SrMgBeN2 (I4mm)

SrMgBeN2 was built from SrCaZnN2 (I4mm) by replacing Ca by Mg, then replacing Zn by Be.

How was it computed?
r2SCAN: meta-GGA DFT (our DFT code), gave the structure
HSE06: hybrid DFT (our DFT code), relaxed for itself
PBEsol: plane-wave DFT (our DFT code), relaxed for itself
MACE-MPA-0: machine-learned potential, relaxed for itself

Computing times, on virtual CPUs of a shared AMD EPYC server
Method | k-points | One run
r2SCAN (our DFT code) | 11×11×11 | 59 s on 1 CPU
r2SCAN (VASP) | 11×11×11 | not given
PBEsol (our DFT code) | 11×11×11 | 38 s on 1 CPU
SCAN+rVV10 (VASP) | 11×11×11 | not given
LAK (VASP) | 11×11×11 | not given
HSE06 (our DFT code) | 4×4×4 | 31 s on 1 CPU
HSE12s (VASP) | 4×4×4 | not given
MACE-MPA-0 | n/a | under 1 s on 1 CPU
One run is the wall time to compute the 5-atom cell from scratch, at fixed geometry with those k-points, plus any analysis of its bands, orbitals and charges, which differs between methods. Semilocal runs correct the energies, forces and stresses of HSE06 (our DFT code) and HSE12s (VASP) for a coarse k-mesh, and a single run's time leaves them out.

A machine-learned potential finds that this structure, once disturbed, distorts and gains at least 102 meV per atom. The HSE06 k-mesh is coarse, which can put its gap about 0.05 eV off.

Where are the atoms?
The crystal is tetragonal (I4mm). Its primitive cell in POSCAR format:
SrMgBeN2
1.0
-3.6084 0 0
0 -3.6084 0
-1.8042 -1.8042 5.6134
N Mg Be Sr
2 1 1 1
Direct
0.4827 0.4827 0.0345
0.2104 0.2104 0.5792
0.6719 0.6719 0.6561
0.3471 0.3471 0.3058
0.9922 0.9922 0.0156

Sr has 5 N at 2.45 to 2.55 Å; Mg has 5 N at 2.12 to 2.59 Å.

What does the calculation predict?
Property | r2SCAN | HSE06 | PBEsol | MACE-MPA-0
Band gap (eV) | 0.55 | 1.05 | 0.08 | n/a
Formation energy (eV/atom) | −0.741 | −0.593 | −0.666 | −0.680
Volume per atom (Å³) | 14.62 | 14.52 | 14.37 | 14.55
Harmonic-mean electron mass (m_e) | 0.220 | 0.223 | n/a | n/a
Harmonic-mean hole mass (m_e) | 0.73 | 0.70 | n/a | n/a
Highest TO phonon at Γ (cm⁻¹) | 1259 | n/a | 1235 | 1283

In r2SCAN the gap is indirect; the valence edge is mainly N p; the conduction edge is mainly Mg s and N s.

What is known of its stability?
At 0 K, r2SCAN finds it unstable, with imaginary vibration at the zone centre (down to 216i cm⁻¹).